Relaxed structures: GeSi3

In GeSi3, every Ge atom was replaced by C or Sn. Each began in the structure of GeSi3, and the atoms and the lattice relaxed within its symmetry.

CSi3 (P3m1), relaxed in r2SCAN (VASP):
{"group": "P3m1", "cell": {"a": 3.414, "c": 11.668}, "sites": [["C", "1b", "1/3", "2/3", 0.1974], ["C", "1c", "2/3", "1/3", 0.9857], ["Si", "1b", "1/3", "2/3", 0.0342], ["Si", "1b", "1/3", "2/3", 0.5349], ["Si", "1b", "1/3", "2/3", 0.733], ["Si", "1c", "2/3", "1/3", 0.2457], ["Si", "1c", "2/3", "1/3", 0.4472], ["Si", "1c", "2/3", "1/3", 0.8219]]}

SnSi3 (P3m1), held on the lattice of GeSi3, relaxed in r2SCAN (VASP):
{"group": "P3m1", "cell": {"a": 3.867, "c": 12.782}, "sites": [["Si", "1b", "1/3", "2/3", 0.0328], ["Si", "1b", "1/3", "2/3", 0.5317], ["Si", "1b", "1/3", "2/3", 0.7108], ["Si", "1c", "2/3", "1/3", 0.3024], ["Si", "1c", "2/3", "1/3", 0.4796], ["Si", "1c", "2/3", "1/3", 0.7616], ["Sn", "1b", "1/3", "2/3", 0.2249], ["Sn", "1c", "2/3", "1/3", 0.9561]]}
